Relaxed structures: GaAlAsSb

Biaxial strain was applied to GaAlAsSb in the (0001) plane. Positive strain is tensile. Indices refer to the conventional cell of the ordered crystal (P3m1). The atoms and the rest of the lattice relaxed, so that the only stress is the imposed one.

GaAlAsSb (P3m1), -1.6% biaxial strain in the (0001) plane, relaxed in PBE (VASP):
{"group": "P3m1", "cell": {"a": 4.143, "c": 6.996}, "sites": [["Al", "1b", "1/3", "2/3", 0.0145], ["As", "1a", 0, 0, 0.125], ["Ga", "1a", 0, 0, 0.4819], ["Sb", "1b", "1/3", "2/3", 0.6287]]}

GaAlAsSb (P3m1), -1.6% biaxial strain in the (0001) plane, relaxed in LDA (CP2K):
{"group": "P3m1", "cell": {"a": 4.057, "c": 6.85}, "sites": [["Al", "1b", "1/3", "2/3", 0.0141], ["As", "1a", 0, 0, 0.1256], ["Ga", "1a", 0, 0, 0.4822], ["Sb", "1b", "1/3", "2/3", 0.6282]]}

GaAlAsSb (P3m1), -0.8% biaxial strain in the (0001) plane, relaxed in PBE (VASP):
{"group": "P3m1", "cell": {"a": 4.177, "c": 6.973}, "sites": [["Al", "1b", "1/3", "2/3", 0.0152], ["As", "1a", 0, 0, 0.1243], ["Ga", "1a", 0, 0, 0.4829], ["Sb", "1b", "1/3", "2/3", 0.6278]]}

GaAlAsSb (P3m1), -0.8% biaxial strain in the (0001) plane, relaxed in LDA (CP2K):
{"group": "P3m1", "cell": {"a": 4.09, "c": 6.825}, "sites": [["Al", "1b", "1/3", "2/3", 0.0149], ["As", "1a", 0, 0, 0.1247], ["Ga", "1a", 0, 0, 0.4833], ["Sb", "1b", "1/3", "2/3", 0.6273]]}

GaAlAsSb (P3m1), +0.8% biaxial strain in the (0001) plane, relaxed in PBE (VASP):
{"group": "P3m1", "cell": {"a": 4.244, "c": 6.929}, "sites": [["Al", "1b", "1/3", "2/3", 0.0165], ["As", "1a", 0, 0, 0.1229], ["Ga", "1a", 0, 0, 0.4848], ["Sb", "1b", "1/3", "2/3", 0.6261]]}

GaAlAsSb (P3m1), +0.8% biaxial strain in the (0001) plane, relaxed in LDA (CP2K):
{"group": "P3m1", "cell": {"a": 4.156, "c": 6.78}, "sites": [["Al", "1b", "1/3", "2/3", 0.0162], ["As", "1a", 0, 0, 0.1232], ["Ga", "1a", 0, 0, 0.4852], ["Sb", "1b", "1/3", "2/3", 0.6255]]}

GaAlAsSb (P3m1), +1.6% biaxial strain in the (0001) plane, relaxed in PBE (VASP):
{"group": "P3m1", "cell": {"a": 4.278, "c": 6.908}, "sites": [["Al", "1b", "1/3", "2/3", 0.0171], ["As", "1a", 0, 0, 0.1222], ["Ga", "1a", 0, 0, 0.4857], ["Sb", "1b", "1/3", "2/3", 0.6253]]}

GaAlAsSb (P3m1), +1.6% biaxial strain in the (0001) plane, relaxed in PBE+D3(BJ) (GPAW):
{"group": "P3m1", "cell": {"a": 4.227, "c": 6.827}, "sites": [["Al", "1b", "1/3", "2/3", 0.0171], ["As", "1a", 0, 0, 0.121], ["Ga", "1a", 0, 0, 0.4859], ["Sb", "1b", "1/3", "2/3", 0.6262]]}

GaAlAsSb (P3m1), +1.6% biaxial strain in the (0001) plane, relaxed in r2SCAN (VASP):
{"group": "P3m1", "cell": {"a": 4.23, "c": 6.841}, "sites": [["Al", "1b", "1/3", "2/3", 0.0174], ["As", "1a", 0, 0, 0.1229], ["Ga", "1a", 0, 0, 0.4851], ["Sb", "1b", "1/3", "2/3", 0.6249]]}

GaAlAsSb (P3m1), +1.6% biaxial strain in the (0001) plane, relaxed in LDA (CP2K):
{"group": "P3m1", "cell": {"a": 4.189, "c": 6.759}, "sites": [["Al", "1b", "1/3", "2/3", 0.0169], ["As", "1a", 0, 0, 0.1225], ["Ga", "1a", 0, 0, 0.4861], ["Sb", "1b", "1/3", "2/3", 0.6247]]}

GaAlAsSb (P3m1), +1.6% biaxial strain in the (0001) plane, other dimensions held, relaxed in PBE (VASP):
{"group": "P3m1", "cell": {"a": 4.278, "c": 6.95}, "sites": [["Al", "1b", "1/3", "2/3", 0.0166], ["As", "1a", 0, 0, 0.1228], ["Ga", "1a", 0, 0, 0.4853], ["Sb", "1b", "1/3", "2/3", 0.6255]]}

GaAlAsSb (P3m1), +1.6% biaxial strain in the (0001) plane, other dimensions held, relaxed in LDA (CP2K):
{"group": "P3m1", "cell": {"a": 4.189, "c": 6.802}, "sites": [["Al", "1b", "1/3", "2/3", 0.0163], ["As", "1a", 0, 0, 0.1232], ["Ga", "1a", 0, 0, 0.4857], ["Sb", "1b", "1/3", "2/3", 0.625]]}
